Relaxed structures: In3GaTe4

Biaxial strain was applied to In3GaTe4 in the (001) plane. Positive strain is tensile. The atoms and the rest of the lattice relaxed, so that the only stress is the imposed one.

In3GaTe4 (I422), unstable to distortion according to a learned potential, relaxed in LDA (VASP):
{"group": "I422", "cell": {"a": 8.106, "c": 6.955}, "sites": [["Ga", "2b", 0, 0, 0.5], ["In", "2a", 0, 0, 0], ["In", "4c", 0, 0.5, 0], ["Te", "8j", 0.1926, 0.3074, 0.25]]}

In3GaTe4 (I422), +1% biaxial strain in the (001) plane, relaxed in r2SCAN (VASP):
{"group": "I422", "cell": {"a": 8.554, "c": 7.155}, "sites": [["Ga", "2b", 0, 0, 0.5], ["In", "2a", 0, 0, 0], ["In", "4c", 0, 0.5, 0], ["Te", "8j", 0.1814, 0.3186, 0.25]]}

In3GaTe4 (I422), +1% biaxial strain in the (001) plane, relaxed in LDA (VASP):
{"group": "I422", "cell": {"a": 8.187, "c": 6.917}, "sites": [["Ga", "2b", 0, 0, 0.5], ["In", "2a", 0, 0, 0], ["In", "4c", 0, 0.5, 0], ["Te", "8j", 0.1914, 0.3086, 0.25]]}

In3GaTe4 (I422), +2% biaxial strain in the (001) plane, relaxed in LDA (VASP):
{"group": "I422", "cell": {"a": 8.268, "c": 6.881}, "sites": [["Ga", "2b", 0, 0, 0.5], ["In", "2a", 0, 0, 0], ["In", "4c", 0, 0.5, 0], ["Te", "8j", 0.1902, 0.3098, 0.25]]}

In3GaTe4 (I422), +3% biaxial strain in the (001) plane, relaxed in r2SCAN (VASP):
{"group": "I422", "cell": {"a": 8.723, "c": 7.095}, "sites": [["Ga", "2b", 0, 0, 0.5], ["In", "2a", 0, 0, 0], ["In", "4c", 0, 0.5, 0], ["Te", "8j", 0.179, 0.321, 0.25]]}

In3GaTe4 (I422), +3% biaxial strain in the (001) plane, relaxed in LDA (VASP):
{"group": "I422", "cell": {"a": 8.349, "c": 6.845}, "sites": [["Ga", "2b", 0, 0, 0.5], ["In", "2a", 0, 0, 0], ["In", "4c", 0, 0.5, 0], ["Te", "8j", 0.189, 0.311, 0.25]]}

In3GaTe4 (I422), +3% biaxial strain in the (001) plane, other dimensions held, relaxed in r2SCAN (VASP):
{"group": "I422", "cell": {"a": 8.723, "c": 7.186}, "sites": [["Ga", "2b", 0, 0, 0.5], ["In", "2a", 0, 0, 0], ["In", "4c", 0, 0.5, 0], ["Te", "8j", 0.1781, 0.3219, 0.25]]}

In3GaTe4 (I422), +3% biaxial strain in the (001) plane, other dimensions held, relaxed in LDA (VASP):
{"group": "I422", "cell": {"a": 8.349, "c": 6.955}, "sites": [["Ga", "2b", 0, 0, 0.5], ["In", "2a", 0, 0, 0], ["In", "4c", 0, 0.5, 0], ["Te", "8j", 0.1878, 0.3122, 0.25]]}
